Relaxed structures: LaGaF6

In LaGaF6, every Ga atom was replaced by Al, Sc or In. Each began in the structure of LaGaF6, and the atoms and the lattice relaxed within its symmetry.

LaGaF6 (Fm-3m), relaxed in HSE06 (VASP):
{"group": "Fm-3m", "cell": {"a": 8.448}, "sites": [["F", "24e", 0, 0, 0.2752], ["Ga", "4b", 0, 0, 0.5], ["La", "4a", 0, 0, 0]]}

LaGaF6 (Fm-3m), relaxed in PBEsol (VASP):
{"group": "Fm-3m", "cell": {"a": 8.415}, "sites": [["F", "24e", 0, 0, 0.2742], ["Ga", "4b", 0, 0, 0.5], ["La", "4a", 0, 0, 0]]}

LaGaF6 (Fm-3m), relaxed in r2SCAN (VASP):
{"group": "Fm-3m", "cell": {"a": 8.442}, "sites": [["F", "24e", 0, 0, 0.2754], ["Ga", "4b", 0, 0, 0.5], ["La", "4a", 0, 0, 0]]}

LaGaF6 (Fm-3m), relaxed in BLYP (Quantum ESPRESSO):
{"group": "Fm-3m", "cell": {"a": 8.588}, "sites": [["F", "24e", 0, 0, 0.2746], ["Ga", "4b", 0, 0, 0.5], ["La", "4a", 0, 0, 0]]}

LaGaF6 (Fm-3m), relaxed in BEEF-vdW (VASP):
{"group": "Fm-3m", "cell": {"a": 8.555}, "sites": [["F", "24e", 0, 0, 0.2746], ["Ga", "4b", 0, 0, 0.5], ["La", "4a", 0, 0, 0]]}

LaAlF6 (Fm-3m), relaxed in BLYP (Quantum ESPRESSO):
{"group": "Fm-3m", "cell": {"a": 8.411}, "sites": [["Al", "4b", 0, 0, 0.5], ["F", "24e", 0, 0, 0.2808], ["La", "4a", 0, 0, 0]]}

LaAlF6 (Fm-3m), relaxed in BEEF-vdW (VASP):
{"group": "Fm-3m", "cell": {"a": 8.377}, "sites": [["Al", "4b", 0, 0, 0.5], ["F", "24e", 0, 0, 0.2807], ["La", "4a", 0, 0, 0]]}

LaScF6 (Fm-3m), relaxed in HSE06 (VASP):
{"group": "Fm-3m", "cell": {"a": 8.712}, "sites": [["F", "24e", 0, 0, 0.2674], ["La", "4a", 0, 0, 0], ["Sc", "4b", 0, 0, 0.5]]}

LaScF6 (Fm-3m), relaxed in PBEsol (VASP):
{"group": "Fm-3m", "cell": {"a": 8.664}, "sites": [["F", "24e", 0, 0, 0.2671], ["La", "4a", 0, 0, 0], ["Sc", "4b", 0, 0, 0.5]]}

LaScF6 (Fm-3m), relaxed in r2SCAN (VASP):
{"group": "Fm-3m", "cell": {"a": 8.71}, "sites": [["F", "24e", 0, 0, 0.2675], ["La", "4a", 0, 0, 0], ["Sc", "4b", 0, 0, 0.5]]}

LaScF6 (Fm-3m), relaxed in BLYP (Quantum ESPRESSO):
{"group": "Fm-3m", "cell": {"a": 8.828}, "sites": [["F", "24e", 0, 0, 0.268], ["La", "4a", 0, 0, 0], ["Sc", "4b", 0, 0, 0.5]]}

LaScF6 (Fm-3m), relaxed in BEEF-vdW (VASP):
{"group": "Fm-3m", "cell": {"a": 8.809}, "sites": [["F", "24e", 0, 0, 0.2674], ["La", "4a", 0, 0, 0], ["Sc", "4b", 0, 0, 0.5]]}

LaInF6 (Fm-3m), relaxed in HSE06 (VASP):
{"group": "Fm-3m", "cell": {"a": 8.813}, "sites": [["F", "24e", 0, 0, 0.2638], ["In", "4b", 0, 0, 0.5], ["La", "4a", 0, 0, 0]]}

LaInF6 (Fm-3m), relaxed in BLYP (Quantum ESPRESSO):
{"group": "Fm-3m", "cell": {"a": 8.947}, "sites": [["F", "24e", 0, 0, 0.2638], ["In", "4b", 0, 0, 0.5], ["La", "4a", 0, 0, 0]]}

LaInF6 (Fm-3m), relaxed in BEEF-vdW (VASP):
{"group": "Fm-3m", "cell": {"a": 8.929}, "sites": [["F", "24e", 0, 0, 0.2632], ["In", "4b", 0, 0, 0.5], ["La", "4a", 0, 0, 0]]}

LaScF6 (Fm-3m), held on the lattice of LaGaF6, relaxed in HSE06 (VASP):
{"group": "Fm-3m", "cell": {"a": 8.448}, "sites": [["F", "24e", 0, 0, 0.2669], ["La", "4a", 0, 0, 0], ["Sc", "4b", 0, 0, 0.5]]}

LaScF6 (Fm-3m), held on the lattice of LaGaF6, relaxed in PBEsol (VASP):
{"group": "Fm-3m", "cell": {"a": 8.415}, "sites": [["F", "24e", 0, 0, 0.2666], ["La", "4a", 0, 0, 0], ["Sc", "4b", 0, 0, 0.5]]}

LaScF6 (Fm-3m), held on the lattice of LaGaF6, relaxed in r2SCAN (VASP):
{"group": "Fm-3m", "cell": {"a": 8.442}, "sites": [["F", "24e", 0, 0, 0.2669], ["La", "4a", 0, 0, 0], ["Sc", "4b", 0, 0, 0.5]]}

LaScF6 (Fm-3m), held on the lattice of LaGaF6, relaxed in BLYP (Quantum ESPRESSO):
{"group": "Fm-3m", "cell": {"a": 8.589}, "sites": [["F", "24e", 0, 0, 0.2675], ["La", "4a", 0, 0, 0], ["Sc", "4b", 0, 0, 0.5]]}

LaScF6 (Fm-3m), held on the lattice of LaGaF6, relaxed in BEEF-vdW (VASP):
{"group": "Fm-3m", "cell": {"a": 8.555}, "sites": [["F", "24e", 0, 0, 0.2668], ["La", "4a", 0, 0, 0], ["Sc", "4b", 0, 0, 0.5]]}
